Relaxed structures: Na5H4F

In Na5H4F, every Na atom was replaced by Li or Ag. Each began in the structure of Na5H4F, and the atoms and the lattice relaxed within its symmetry.

Na5H4F (C2/m), relaxed in r2SCAN:
{"group": "C2/m", "cell": {"a": 11.134, "b": 3.355, "c": 8.222, "beta": 119.58}, "sites": [["F", "2c", 0, 0, 0.5], ["H", "4i", 0.0997, 0.5, 0.8978], ["H", "4i", 0.2007, 0, 0.3015], ["Na", "2a", 0, 0, 0], ["Na", "4i", 0.0975, 0.5, 0.4035], ["Na", "4i", 0.198, 0, 0.796]]}

Li5H4F (C2/m), relaxed in PBEsol:
{"group": "C2/m", "cell": {"a": 9.384, "b": 2.823, "c": 6.929, "beta": 119.56}, "sites": [["F", "2c", 0, 0, 0.5], ["H", "4i", 0.1012, 0.5, 0.9026], ["H", "4i", 0.1983, 0, 0.2986], ["Li", "2a", 0, 0, 0], ["Li", "4i", 0.0981, 0.5, 0.4004], ["Li", "4i", 0.201, 0, 0.8004]]}

Ag5H4F (C2/m), unstable to distortion according to a learned potential, relaxed in PBEsol:
{"group": "C2/m", "cell": {"a": 10.399, "b": 2.853, "c": 7.918, "beta": 110.37}, "sites": [["Ag", "2a", 0, 0, 0], ["Ag", "4i", 0.1306, 0.5, 0.3628], ["Ag", "4i", 0.188, 0, 0.8206], ["F", "2c", 0, 0, 0.5], ["H", "4i", 0.0726, 0.5, 0.8747], ["H", "4i", 0.235, 0, 0.3106]]}

Ag5H4F (C2/m), held on the lattice of Na5H4F, relaxed in r2SCAN:
{"group": "C2/m", "cell": {"a": 11.134, "b": 3.355, "c": 8.222, "beta": 119.58}, "sites": [["Ag", "2a", 0, 0, 0], ["Ag", "4i", 0.0077, 0.5, 0.7225], ["Ag", "4i", 0.2379, 0.5, 0.1422], ["F", "2c", 0, 0, 0.5], ["H", "4i", 0.0642, 0, 0.2423], ["H", "4i", 0.2024, 0.5, 0.7826]]}

Ag5H4F (C2/m), held on the lattice of Na5H4F, relaxed in PBEsol:
{"group": "C2/m", "cell": {"a": 11.153, "b": 3.362, "c": 8.235, "beta": 119.61}, "sites": [["Ag", "2a", 0, 0, 0], ["Ag", "4i", 0.0247, 0.5, 0.7342], ["Ag", "4i", 0.2313, 0.5, 0.1338], ["F", "2c", 0, 0, 0.5], ["H", "4i", 0.0496, 0, 0.2375], ["H", "4i", 0.2122, 0.5, 0.7769]]}
